Relaxed structures: InSe

In InSe, one In atom in 16 was replaced by Mn or Te. All runs used one cell of 32 atoms, in which the atoms and the lattice relaxed.

Mn substituting for In in InSe (P63/mmc), 1 in 16, spin-polarized, relaxed in r2SCAN+D3(BJ) (VASP):
{"group": "P3m1", "cell": {"a": 8.065, "c": 16.779}, "sites": [["In", "1a", 0, 0, 0.3177], ["In", "1c", "2/3", "1/3", 0.6673], ["In", "1c", "2/3", "1/3", 0.8338], ["In", "3d", 0.1667, 0.3335, 0.668], ["In", "3d", 0.167, 0.3339, 0.8339], ["In", "3d", 0.501, 0.0021, 0.3343], ["In", "3d", 0.502, 0.0041, 0.1693], ["Mn", "1a", 0, 0, 0.1487], ["Se", "1a", 0, 0, 0.5933], ["Se", "1a", 0, 0, 0.9081], ["Se", "1c", "2/3", "1/3", 0.0921], ["Se", "1c", "2/3", "1/3", 0.4107], ["Se", "3d", 0.0006, 0.5003, 0.5927], ["Se", "3d", 0.1621, 0.3243, 0.4035], ["Se", "3d", 0.1661, 0.3322, 0.099], ["Se", "3d", 0.5, 0.0001, 0.9088]]}

Mn substituting for In in InSe (P63/mmc), 1 in 16, spin-polarized, relaxed in rev-vdW-DF2 (VASP):
{"group": "P3m1", "cell": {"a": 8.117, "c": 16.758}, "sites": [["In", "1a", 0, 0, 0.3124], ["In", "1c", "2/3", "1/3", 0.6668], ["In", "1c", "2/3", "1/3", 0.8348], ["In", "3d", 0.1669, 0.3338, 0.6671], ["In", "3d", 0.1672, 0.3344, 0.8343], ["In", "3d", 0.5005, 0.001, 0.3359], ["In", "3d", 0.5026, 0.0051, 0.1696], ["Mn", "1a", 0, 0, 0.1467], ["Se", "1a", 0, 0, 0.591], ["Se", "1a", 0, 0, 0.9099], ["Se", "1c", "2/3", "1/3", 0.09], ["Se", "1c", "2/3", "1/3", 0.4132], ["Se", "3d", 0.0003, 0.5002, 0.9114], ["Se", "3d", 0.0005, 0.5002, 0.5901], ["Se", "3d", 0.1601, 0.3202, 0.4048], ["Se", "3d", 0.1641, 0.3282, 0.0984]]}

Te substituting for In in InSe (P63/mmc), 1 in 16, spin-polarized, relaxed in r2SCAN+D3(BJ) (VASP):
32
Lattice="8.0278 -0.0107 -0.0368 -4.0232 7.0176 -0.0432 -0.0746 -0.145 17.0791" pbc="T T T"
Se 0.08 5.532 1.128
Se 1.824 1.293 1.62
Se 4.057 4.612 1.568
Se 6.158 1.165 1.892
In -1.933 5.926 2.716
In 3.911 2.293 2.819
In 1.986 5.667 2.826
Te -0.313 2.737 3.288
In -2.031 5.704 5.509
In 3.922 2.213 5.6
In 1.937 5.595 5.608
In -0.159 2.076 6.015
Se 4.02 4.55 6.844
Se -0.091 4.535 6.937
Se 5.795 0.891 6.969
Se 1.989 0.976 6.956
Se -0.061 2.208 10.121
Se 3.947 2.183 10.081
Se -2.068 5.716 10.106
Se 1.945 5.7 10.086
In 3.96 4.518 11.328
In 1.951 1.04 11.391
In 5.961 1.031 11.357
In -0.06 4.547 11.374
In 5.984 1.064 14.143
In 3.973 4.531 14.106
In 1.95 1.072 14.182
In -0.046 4.575 14.163
Se 3.98 2.226 15.424
Se -0.048 2.261 15.447
Se -2.072 5.756 15.386
Se 1.999 5.753 15.355

Te substituting for In in InSe (P63/mmc), 1 in 16, spin-polarized, relaxed in rev-vdW-DF2 (VASP):
32
Lattice="8.0896 -0.019 -0.039 -4.0613 7.0697 -0.031 -0.0799 -0.1194 17.0139" pbc="T T T"
Se 0.097 5.636 1.1
Se 4.081 4.632 1.516
Se 1.83 1.279 1.559
Se 6.172 1.129 1.84
In -1.967 5.959 2.713
In 3.928 2.288 2.785
In 2.019 5.678 2.85
Te -0.329 2.825 3.174
In -2.057 5.764 5.525
In 3.945 2.238 5.582
In 1.946 5.644 5.646
In -0.163 2.135 5.919
Se 4.05 4.578 6.881
Se 5.856 0.929 6.963
Se 1.98 1.015 6.953
Se -0.107 4.58 6.972
Se 3.972 2.204 10.005
Se -2.09 5.781 10.038
Se 1.953 5.758 10.017
Se -0.065 2.238 10.054
In 6.003 1.049 11.312
In -0.068 4.596 11.326
In 3.984 4.557 11.275
In 1.961 1.062 11.351
In 6.026 1.08 14.118
In -0.053 4.621 14.132
In 4.001 4.565 14.072
In 1.96 1.093 14.161
Se 4.008 2.249 15.427
Se -2.094 5.805 15.39
Se 2.013 5.795 15.352
Se -0.054 2.296 15.451
